Relaxed structures: NaBC

In NaBC, every Na atom was replaced by K or Rb. Each began in the structure of NaBC, and the atoms and the lattice relaxed within its symmetry.

NaBC (P63/mmc), relaxed in LDA (GPAW):
{"group": "P6_3/mmc", "cell": {"a": 2.783, "c": 8.169}, "sites": [["B", "2c", "1/3", "2/3", 0.25], ["C", "2d", "1/3", "2/3", 0.75], ["Na", "2a", 0, 0, 0]]}

NaBC (P63/mmc), relaxed in SCAN (VASP):
{"group": "P6_3/mmc", "cell": {"a": 2.8, "c": 8.305}, "sites": [["B", "2c", "1/3", "2/3", 0.25], ["C", "2d", "1/3", "2/3", 0.75], ["Na", "2a", 0, 0, 0]]}

NaBC (P63/mmc), relaxed in AM05 (SIESTA):
{"group": "P6_3/mmc", "cell": {"a": 2.828, "c": 8.296}, "sites": [["B", "2c", "1/3", "2/3", 0.25], ["C", "2d", "1/3", "2/3", 0.75], ["Na", "2a", 0, 0, 0]]}

KBC (P63/mmc), relaxed in PBEsol (Quantum ESPRESSO):
{"group": "P6_3/mmc", "cell": {"a": 2.844, "c": 9.658}, "sites": [["B", "2c", "1/3", "2/3", 0.25], ["C", "2d", "1/3", "2/3", 0.75], ["K", "2a", 0, 0, 0]]}

KBC (P63/mmc), relaxed in LDA (GPAW):
{"group": "P6_3/mmc", "cell": {"a": 2.815, "c": 9.555}, "sites": [["B", "2c", "1/3", "2/3", 0.25], ["C", "2d", "1/3", "2/3", 0.75], ["K", "2a", 0, 0, 0]]}

KBC (P63/mmc), relaxed in SCAN (VASP):
{"group": "P6_3/mmc", "cell": {"a": 2.849, "c": 9.798}, "sites": [["B", "2c", "1/3", "2/3", 0.25], ["C", "2d", "1/3", "2/3", 0.75], ["K", "2a", 0, 0, 0]]}

KBC (P63/mmc), relaxed in AM05 (SIESTA):
{"group": "P6_3/mmc", "cell": {"a": 2.873, "c": 9.728}, "sites": [["B", "2c", "1/3", "2/3", 0.25], ["C", "2d", "1/3", "2/3", 0.75], ["K", "2a", 0, 0, 0]]}

RbBC (P63/mmc), relaxed in LDA (GPAW):
{"group": "P6_3/mmc", "cell": {"a": 2.88, "c": 10.171}, "sites": [["B", "2c", "1/3", "2/3", 0.25], ["C", "2d", "1/3", "2/3", 0.75], ["Rb", "2a", 0, 0, 0]]}

RbBC (P63/mmc), relaxed in SCAN (VASP):
{"group": "P6_3/mmc", "cell": {"a": 2.918, "c": 10.408}, "sites": [["B", "2c", "1/3", "2/3", 0.25], ["C", "2d", "1/3", "2/3", 0.75], ["Rb", "2a", 0, 0, 0]]}
